Relaxed structures: Sn2GeSi3N8

A uniaxial stress strained Sn2GeSi3N8 along [001]. Positive strain is tensile. Indices refer to the conventional cell of the ordered crystal (Pm). The atoms and the rest of the lattice relaxed, so that the only stress is the imposed one.

Sn2GeSi3N8 (Pm), -2.4% uniaxial strain along [001], relaxed in r2SCAN (VASP):
{"group": "Pm", "cell": {"a": 7.766, "b": 3.101, "c": 7.909, "beta": 115.9}, "sites": [["Ge", "1b", 0.231, 0.5, 0.8492], ["N", "1a", 0.0337, 0, 0.3477], ["N", "1a", 0.3151, 0, 0.9907], ["N", "1a", 0.6105, 0, 0.6236], ["N", "1a", 0.6544, 0, 0.2956], ["N", "1b", 0.2986, 0.5, 0.6556], ["N", "1b", 0.3249, 0.5, 0.2958], ["N", "1b", 0.7526, 0.5, 0.0509], ["N", "1b", 0.973, 0.5, 0.7331], ["Si", "1a", 0.4092, 0, 0.2373], ["Si", "1a", 0.79, 0, 0.1715], ["Si", "1b", 0.1764, 0.5, 0.4136], ["Sn", "1a", 0.8411, 0, 0.5706], ["Sn", "1b", 0.5894, 0.5, 0.7646]]}

Sn2GeSi3N8 (Pm), -2.4% uniaxial strain along [001], relaxed in PBE (VASP):
{"group": "Pm", "cell": {"a": 7.815, "b": 3.125, "c": 7.966, "beta": 115.9}, "sites": [["Ge", "1b", 0.2317, 0.5, 0.8501], ["N", "1a", 0.0333, 0, 0.3478], ["N", "1a", 0.3155, 0, 0.9921], ["N", "1a", 0.6083, 0, 0.6195], ["N", "1a", 0.6544, 0, 0.2954], ["N", "1b", 0.2989, 0.5, 0.656], ["N", "1b", 0.324, 0.5, 0.2957], ["N", "1b", 0.7532, 0.5, 0.0503], ["N", "1b", 0.9724, 0.5, 0.7356], ["Si", "1a", 0.4095, 0, 0.2389], ["Si", "1a", 0.7894, 0, 0.1708], ["Si", "1b", 0.1763, 0.5, 0.4139], ["Sn", "1a", 0.8427, 0, 0.5705], ["Sn", "1b", 0.5905, 0.5, 0.7634]]}

Sn2GeSi3N8 (Pm), -1.2% uniaxial strain along [001], relaxed in r2SCAN (VASP):
{"group": "Pm", "cell": {"a": 7.861, "b": 3.099, "c": 7.896, "beta": 116.33}, "sites": [["Ge", "1b", 0.2323, 0.5, 0.8481], ["N", "1a", 0.0333, 0, 0.3426], ["N", "1a", 0.3182, 0, 0.9904], ["N", "1a", 0.6124, 0, 0.6269], ["N", "1a", 0.6557, 0, 0.2981], ["N", "1b", 0.297, 0.5, 0.6529], ["N", "1b", 0.3264, 0.5, 0.296], ["N", "1b", 0.7485, 0.5, 0.0511], ["N", "1b", 0.9765, 0.5, 0.7348], ["Si", "1a", 0.4116, 0, 0.2386], ["Si", "1a", 0.7887, 0, 0.1725], ["Si", "1b", 0.1746, 0.5, 0.409], ["Sn", "1a", 0.84, 0, 0.5752], ["Sn", "1b", 0.5846, 0.5, 0.7641]]}

Sn2GeSi3N8 (Pm), -1.2% uniaxial strain along [001], relaxed in PBE (VASP):
{"group": "Pm", "cell": {"a": 7.911, "b": 3.123, "c": 7.949, "beta": 116.31}, "sites": [["Ge", "1b", 0.233, 0.5, 0.8493], ["N", "1a", 0.0328, 0, 0.343], ["N", "1a", 0.3185, 0, 0.992], ["N", "1a", 0.61, 0, 0.622], ["N", "1a", 0.6557, 0, 0.2977], ["N", "1b", 0.2973, 0.5, 0.6534], ["N", "1b", 0.3254, 0.5, 0.296], ["N", "1b", 0.7493, 0.5, 0.0502], ["N", "1b", 0.976, 0.5, 0.7375], ["Si", "1a", 0.412, 0, 0.2405], ["Si", "1a", 0.7882, 0, 0.1715], ["Si", "1b", 0.1743, 0.5, 0.4095], ["Sn", "1a", 0.8419, 0, 0.5749], ["Sn", "1b", 0.5856, 0.5, 0.7625]]}

Sn2GeSi3N8 (Pm), +1.2% uniaxial strain along [001], relaxed in r2SCAN (VASP):
{"group": "Pm", "cell": {"a": 7.872, "b": 3.095, "c": 8.052, "beta": 117.2}, "sites": [["Ge", "1b", 0.8459, 0.5, 0.2343], ["N", "1a", 0.3026, 0, 0.658], ["N", "1a", 0.3329, 0, 0.0326], ["N", "1a", 0.633, 0, 0.6156], ["N", "1a", 0.9897, 0, 0.323], ["N", "1b", 0.0518, 0.5, 0.7415], ["N", "1b", 0.2962, 0.5, 0.3292], ["N", "1b", 0.648, 0.5, 0.2943], ["N", "1b", 0.737, 0.5, 0.9829], ["Si", "1a", 0.1745, 0, 0.7866], ["Si", "1a", 0.2408, 0, 0.4159], ["Si", "1b", 0.4004, 0.5, 0.1715], ["Sn", "1a", 0.5844, 0, 0.8381], ["Sn", "1b", 0.7628, 0.5, 0.5762]]}

Sn2GeSi3N8 (Pm), +1.2% uniaxial strain along [001], relaxed in PBE (VASP):
{"group": "Pm", "cell": {"a": 7.919, "b": 3.119, "c": 8.103, "beta": 117.17}, "sites": [["Ge", "1b", 0.8477, 0.5, 0.2352], ["N", "1a", 0.3021, 0, 0.6581], ["N", "1a", 0.3334, 0, 0.0319], ["N", "1a", 0.6268, 0, 0.6127], ["N", "1a", 0.9918, 0, 0.3236], ["N", "1b", 0.0504, 0.5, 0.7424], ["N", "1b", 0.2963, 0.5, 0.328], ["N", "1b", 0.6486, 0.5, 0.2945], ["N", "1b", 0.7407, 0.5, 0.9826], ["Si", "1a", 0.1732, 0, 0.7861], ["Si", "1a", 0.2435, 0, 0.4166], ["Si", "1b", 0.4009, 0.5, 0.1711], ["Sn", "1a", 0.584, 0, 0.8403], ["Sn", "1b", 0.7605, 0.5, 0.5769]]}

Sn2GeSi3N8 (Pm), +2.4% uniaxial strain along [001], relaxed in r2SCAN (VASP):
{"group": "Pm", "cell": {"a": 7.864, "b": 3.093, "c": 8.147, "beta": 117.68}, "sites": [["Ge", "1b", 0.8445, 0.5, 0.2351], ["N", "1a", 0.3047, 0, 0.6588], ["N", "1a", 0.3287, 0, 0.0322], ["N", "1a", 0.6362, 0, 0.6174], ["N", "1a", 0.9891, 0, 0.3247], ["N", "1b", 0.0526, 0.5, 0.7385], ["N", "1b", 0.2962, 0.5, 0.3302], ["N", "1b", 0.6459, 0.5, 0.2936], ["N", "1b", 0.7373, 0.5, 0.9858], ["Si", "1a", 0.1758, 0, 0.7856], ["Si", "1a", 0.2415, 0, 0.4175], ["Si", "1b", 0.3965, 0.5, 0.1703], ["Sn", "1a", 0.5887, 0, 0.8373], ["Sn", "1b", 0.7622, 0.5, 0.573]]}

Sn2GeSi3N8 (Pm), +2.4% uniaxial strain along [001], relaxed in PBE (VASP):
{"group": "Pm", "cell": {"a": 7.905, "b": 3.117, "c": 8.199, "beta": 117.62}, "sites": [["Ge", "1b", 0.8469, 0.5, 0.2361], ["N", "1a", 0.304, 0, 0.6591], ["N", "1a", 0.3291, 0, 0.0314], ["N", "1a", 0.6288, 0, 0.6138], ["N", "1a", 0.9916, 0, 0.3256], ["N", "1b", 0.0507, 0.5, 0.7395], ["N", "1b", 0.2965, 0.5, 0.329], ["N", "1b", 0.6466, 0.5, 0.2935], ["N", "1b", 0.7417, 0.5, 0.9856], ["Si", "1a", 0.1742, 0, 0.7852], ["Si", "1a", 0.245, 0, 0.4186], ["Si", "1b", 0.397, 0.5, 0.1697], ["Sn", "1a", 0.5884, 0, 0.8396], ["Sn", "1b", 0.7594, 0.5, 0.5732]]}

Sn2GeSi3N8 (Pm), +2.4% uniaxial strain along [001], other dimensions held, relaxed in r2SCAN (VASP):
{"group": "Pm", "cell": {"a": 7.92, "b": 3.097, "c": 8.147, "beta": 117.33}, "sites": [["Ge", "1b", 0.8424, 0.5, 0.2335], ["N", "1a", 0.3037, 0, 0.6573], ["N", "1a", 0.3311, 0, 0.0329], ["N", "1a", 0.6409, 0, 0.62], ["N", "1a", 0.9876, 0, 0.3219], ["N", "1b", 0.0544, 0.5, 0.7401], ["N", "1b", 0.2962, 0.5, 0.3303], ["N", "1b", 0.6466, 0.5, 0.2953], ["N", "1b", 0.7311, 0.5, 0.9844], ["Si", "1a", 0.1771, 0, 0.7866], ["Si", "1a", 0.2383, 0, 0.4154], ["Si", "1b", 0.3991, 0.5, 0.1718], ["Sn", "1a", 0.5857, 0, 0.8352], ["Sn", "1b", 0.7657, 0.5, 0.5752]]}
